Relaxed structures: CuP2

Films of CuP2 with (001) faces were cut to different thicknesses. Each has the bulk's composition, and bare surfaces. The in-plane lattice was held at the bulk's, and all atoms relaxed.

The (001) surface of CuP2 (P21/c), 3.4 Å film, relaxed in PBEsol (VASP):
6
Lattice="5.7408 0 0 0 4.7678 0 0 0 15.6929" pbc="T T F"
P 2.152 3.271 6.661
P 0.347 2.177 6.823
Cu 2.213 0.879 7.313
Cu 3.499 3.889 8.38
P 5.365 2.591 8.869
P 3.56 1.497 9.032

The (001) surface of CuP2 (P21/c), 6.8 Å film, relaxed in PBEsol (VASP):
12
Lattice="5.7408 0 0 0 4.7678 0 0 0 19.1168" pbc="T T F"
P 1.597 3.917 6.672
P 0.923 1.902 7.053
Cu 3.565 4.211 7.644
P 5.031 2.708 8.22
Cu 1.626 0.415 8.741
P 3.805 1.15 9.175
P 0.465 3.534 9.942
Cu 2.644 2.799 10.375
P 4.98 0.324 10.897
Cu 0.705 1.827 11.473
P 3.347 4.286 12.064
P 2.673 1.533 12.445

The (001) surface of CuP2 (P21/c), 10.3 Å film, relaxed in PBEsol (VASP):
18
Lattice="5.7408 0 0 0 4.7678 0 0 0 22.5408" pbc="T T F"
P 1.621 4.21 6.677
P 0.931 2.191 7.045
Cu 3.609 4.439 7.629
P 5.089 2.987 8.293
Cu 1.658 0.729 8.692
P 3.855 1.359 9.176
P 0.646 3.809 9.928
Cu 2.441 2.449 10.611
P 5.097 0.595 10.822
P 3.471 4.173 11.718
Cu 0.387 2.319 11.93
P 2.182 0.959 12.613
P 4.713 3.409 13.365
Cu 1.169 4.039 13.849
P 3.48 1.78 14.248
Cu 4.96 0.329 14.912
P 1.897 2.577 15.496
P 1.207 0.558 15.864

The (001) surface of CuP2 (P21/c), 13.7 Å film, relaxed in PBEsol (VASP):
24
Lattice="5.7408 0 0 0 4.7678 0 0 0 25.9647" pbc="T T F"
P 1.613 4.079 6.69
P 0.968 2.047 7.077
Cu 3.609 4.294 7.626
P 5.089 2.841 8.286
Cu 1.68 0.596 8.724
P 3.866 1.212 9.182
P 0.651 3.655 9.921
Cu 2.48 2.362 10.628
P 5.111 0.427 10.814
P 3.516 4.038 11.796
Cu 0.379 2.136 11.86
P 2.258 0.92 12.601
P 4.869 3.303 13.364
Cu 1.006 4.52 14.105
P 3.61 1.654 14.169
P 2.015 2.811 15.151
Cu 4.646 4.746 15.337
P 0.735 1.271 16.044
P 3.26 3.596 16.782
Cu 5.447 2.98 17.24
P 2.037 0.457 17.679
Cu 3.517 1.91 18.339
P 0.418 4.431 18.888
P 5.513 1.695 19.275
